Monoclinic Sn4Ge4Se3STe4 from first principles

This crystal was derived from SnGeSTe (Pm; itself made from GeTe by substitution) by replacing 75% of the S by Se in an ordered pattern.

r2SCAN+rVV10: meta-GGA DFT (VASP), gave the structure
HSE06: hybrid DFT (VASP), at the r2SCAN+rVV10 geometry
rev-vdW-DF2: plane-wave DFT (VASP), relaxed for itself

Computing times, on virtual CPUs of a shared AMD EPYC server
Method | k-points | One run
r2SCAN+rVV10 (VASP) | 4×4×4 | 3.7 min on 16 CPUs
rev-vdW-DF2 (VASP) | 4×4×4 | 4.3 min on 12 CPUs
HSE06 (VASP) | 3×3×3 | 23 min on 16 CPUs
One run is the wall time to compute the 16-atom cell from scratch, at fixed geometry with those k-points, plus any analysis of its bands, orbitals and charges, which differs between methods.

Spin-orbit coupling is left out of the properties listed below, though the crystal holds Te. The formation energy's elemental references include the S8 molecule.

data_Sn4Ge4Se3STe4
_symmetry_space_group_name_H-M 'Cm'
_symmetry_Int_Tables_number 8
_cell_length_a 9.404
_cell_length_b 8.178
_cell_length_c 12.33
_cell_angle_alpha 90
_cell_angle_beta 112.01
_cell_angle_gamma 90
loop_
_atom_site_label
_atom_site_fract_x
_atom_site_fract_y
_atom_site_fract_z
Se1 0.1691 0.2505 0.3403
S1 0.303 0 0.1485
Se2 0.8091 0 0.1431
Ge1 0.0068 0.2495 0.6177
Ge2 0.1316 0.2403 0.1264
Sn1 0.4876 0 0.3725
Sn2 0.9927 0 0.3778
Sn3 0.9058 0 0.9003
Sn4 0.4071 0 0.9016
Te1 0.1678 0.2497 0.8544
Te2 0.323 0 0.6405
Te3 0.821 0 0.6382

Method | Band gap (eV) | Formation energy (eV/atom) | Volume per atom (Å³) | Harmonic-mean hole mass (m_e)
r2SCAN+rVV10 | 0.60 | −0.228 | 27.47 | 0.25
HSE06 | 0.80 | n/a | n/a | n/a
rev-vdW-DF2 | 0.26 | −0.260 | 27.34 | n/a

In r2SCAN+rVV10 the gap is nearly direct in this ordered cell; the valence edge is mainly Te p; the conduction edge is mainly Sn p and Ge p.